Relaxed structures: ZrTi3Pd12

One point defect at a time was put into ZrTi3Pd12: Ti vacancy (site 1 of 2); Pd vacancy (site 2 of 5); Pd vacancy (site 3 of 5). The perfect cell has 32 atoms. Its lattice was held, and the atoms relaxed.

ZrTi3Pd12 (P4/mmm), relaxed in r2SCAN:
{"group": "P4/mmm", "cell": {"a": 3.923, "c": 15.661}, "sites": [["Pd", "1c", 0.5, 0.5, 0], ["Pd", "1d", 0.5, 0.5, 0.5], ["Pd", "2h", 0.5, 0.5, 0.2532], ["Pd", "4i", 0, 0.5, 0.13], ["Pd", "4i", 0, 0.5, 0.3765], ["Ti", "1b", 0, 0, 0.5], ["Ti", "2g", 0, 0, 0.254], ["Zr", "1a", 0, 0, 0]]}

ZrTi3Pd12 (P4/mmm), relaxed in PBEsol:
{"group": "P4/mmm", "cell": {"a": 3.896, "c": 15.556}, "sites": [["Pd", "1c", 0.5, 0.5, 0], ["Pd", "1d", 0.5, 0.5, 0.5], ["Pd", "2h", 0.5, 0.5, 0.2532], ["Pd", "4i", 0, 0.5, 0.1299], ["Pd", "4i", 0, 0.5, 0.3765], ["Ti", "1b", 0, 0, 0.5], ["Ti", "2g", 0, 0, 0.2538], ["Zr", "1a", 0, 0, 0]]}

A neutral Ti vacancy (site 1 of 2) in ZrTi3Pd12 (P4/mmm), 32-atom cell, relaxed in r2SCAN:
{"group": "I4/mmm", "cell": {"a": 5.548, "c": 31.321}, "sites": [["Pd", "4c", 0, 0.5, 0], ["Pd", "4d", 0, 0.5, 0.25], ["Pd", "8g", 0, 0.5, 0.1235], ["Pd", "16m", 0.2496, 0.2496, 0.3151], ["Pd", "16m", 0.2499, 0.2499, 0.4383], ["Ti", "2b", 0, 0, 0.5], ["Ti", "4e", 0, 0, 0.1227], ["Ti", "4e", 0, 0, 0.3831], ["Zr", "4e", 0, 0, 0.2492]]}

A neutral Ti vacancy (site 1 of 2) in ZrTi3Pd12 (P4/mmm), 32-atom cell, relaxed in PBEsol:
{"group": "I4/mmm", "cell": {"a": 5.509, "c": 31.111}, "sites": [["Pd", "4c", 0, 0.5, 0], ["Pd", "4d", 0, 0.5, 0.25], ["Pd", "8g", 0, 0.5, 0.1233], ["Pd", "16m", 0.2497, 0.2497, 0.3151], ["Pd", "16m", 0.2498, 0.2498, 0.0615], ["Ti", "2b", 0, 0, 0.5], ["Ti", "4e", 0, 0, 0.1224], ["Ti", "4e", 0, 0, 0.3823], ["Zr", "4e", 0, 0, 0.2494]]}

A neutral Pd vacancy (site 2 of 5) in ZrTi3Pd12 (P4/mmm), 32-atom cell, relaxed in r2SCAN:
{"group": "I4/mmm", "cell": {"a": 5.548, "c": 31.321}, "sites": [["Pd", "2a", 0, 0, 0], ["Pd", "4e", 0, 0, 0.1221], ["Pd", "4e", 0, 0, 0.25], ["Pd", "4e", 0, 0, 0.378], ["Pd", "16m", 0.2471, 0.2471, 0.4405], ["Pd", "16m", 0.2499, 0.2499, 0.1843], ["Ti", "4c", 0, 0.5, 0], ["Ti", "8g", 0, 0.5, 0.1216], ["Zr", "4d", 0, 0.5, 0.25]]}

A neutral Pd vacancy (site 2 of 5) in ZrTi3Pd12 (P4/mmm), 32-atom cell, relaxed in PBEsol:
{"group": "I4/mmm", "cell": {"a": 5.509, "c": 31.111}, "sites": [["Pd", "2a", 0, 0, 0], ["Pd", "4e", 0, 0, 0.1221], ["Pd", "4e", 0, 0, 0.25], ["Pd", "4e", 0, 0, 0.3779], ["Pd", "16m", 0.2473, 0.2473, 0.4404], ["Pd", "16m", 0.2499, 0.2499, 0.1844], ["Ti", "4c", 0, 0.5, 0], ["Ti", "8g", 0, 0.5, 0.1218], ["Zr", "4d", 0, 0.5, 0.25]]}

A neutral Pd vacancy (site 3 of 5) in ZrTi3Pd12 (P4/mmm), 32-atom cell, relaxed in r2SCAN:
{"group": "I4mm", "cell": {"a": 5.548, "c": 31.321}, "sites": [["Pd", "2a", 0, 0, 0.0016], ["Pd", "2a", 0, 0, 0.2486], ["Pd", "2a", 0, 0, 0.3734], ["Pd", "2a", 0, 0, 0.5013], ["Pd", "2a", 0, 0, 0.6265], ["Pd", "2a", 0, 0, 0.7486], ["Pd", "2a", 0, 0, 0.8734], ["Pd", "8c", 0.2469, 0.2469, 0.0673], ["Pd", "8c", 0.247, 0.247, 0.1859], ["Pd", "8c", 0.2499, 0.2499, 0.811], ["Pd", "8c", 0.2499, 0.2499, 0.9357], ["Ti", "4b", 0, 0.5, 0.1271], ["Ti", "4b", 0, 0.5, 0.2486], ["Ti", "4b", 0, 0.5, 0.373], ["Zr", "4b", 0, 0.5, 0.0013]]}

A neutral Pd vacancy (site 3 of 5) in ZrTi3Pd12 (P4/mmm), 32-atom cell, relaxed in PBEsol:
{"group": "I4mm", "cell": {"a": 5.509, "c": 31.111}, "sites": [["Pd", "2a", 0, 0, 0.0015], ["Pd", "2a", 0, 0, 0.2486], ["Pd", "2a", 0, 0, 0.3735], ["Pd", "2a", 0, 0, 0.5012], ["Pd", "2a", 0, 0, 0.6265], ["Pd", "2a", 0, 0, 0.7487], ["Pd", "2a", 0, 0, 0.8734], ["Pd", "8c", 0.2471, 0.2471, 0.0671], ["Pd", "8c", 0.2472, 0.2472, 0.186], ["Pd", "8c", 0.2499, 0.2499, 0.8111], ["Pd", "8c", 0.2499, 0.2499, 0.9358], ["Ti", "4b", 0, 0.5, 0.127], ["Ti", "4b", 0, 0.5, 0.2487], ["Ti", "4b", 0, 0.5, 0.3731], ["Zr", "4b", 0, 0.5, 0.0013]]}
